Nb5TiCN5 (P3m1)

This crystal was derived from Nb5MoCN5 (P3m1; itself made from NbN by substitution) by replacing Mo by Ti.

The geometry is from r2SCAN (our DFT code, 500 eV cutoff) under symmetry constraints. Values from PBEsol (our DFT code) follow a separate relaxation.

Computing times, on virtual CPUs of a shared Intel Xeon server
Method | k-points | One run
r2SCAN (our DFT code) | 12×12×2 | 1.9 min on 1 CPU
PBEsol (our DFT code) | 12×12×2 | 63 s on 1 CPU
r2SCAN-L (VASP) | 12×12×2 | not given
r2SCAN+rVV10 (VASP) | 12×12×2 | not given
HSE06 (our DFT code) | 11×11×2 | 1.7 min on 4 CPUs
One run is the wall time to compute the 12-atom cell from scratch, at fixed geometry with those k-points, plus any analysis of its bands, orbitals and charges, which differs between methods.

The formation energy's elemental references include diamond-cubic C. The resistivity is only the part that phonons cause in a perfect, ordered crystal, by the Boltzmann equation with harmonic phonons and no thermal expansion. In tests, half of 74 compounds measured 1.1 to 2 times r2SCAN's value, or 1.2 to 2.1 times PBEsol's, in part from their defects. A quarter measured more, carbides often several times as much, and a few about a third less than was computed. The mean over directions is the inverse of the mean conductivity, and is near a polycrystal's value.

The crystal is trigonal (P3m1). Its primitive cell in extended XYZ format, in Å:
12
Lattice="2.9623 0 0 -1.4812 2.5655 0 0 0 17.0195" pbc="T T T"
C 1.481 0.855 8.493
N 1.481 0.855 0.055
N 1.481 0.855 2.773
N 1.481 0.855 5.59
N 1.481 0.855 11.399
N 1.481 0.855 14.238
Nb 0 0 4.182
Nb 0 0 7.07
Nb 0 0 9.914
Nb 0 0 12.8
Nb 0 0 15.673
Ti 0 0 1.42

Method | Formation energy (eV/atom) | Volume per atom (Å³) | Resistivity from phonons at 300 K (mean over directions), in μΩ cm | Bulk modulus (GPa)
r2SCAN | −1.209 | 10.78 | 35.2 | n/a
PBEsol | −1.203 | 10.57 | 25.0 | 316

It has no band gap in r2SCAN, and the states at the Fermi level are mainly Nb d and Ti d. It has none in HSE06 either.

At 0 K, r2SCAN finds no imaginary vibration in a supercell of 600 atoms.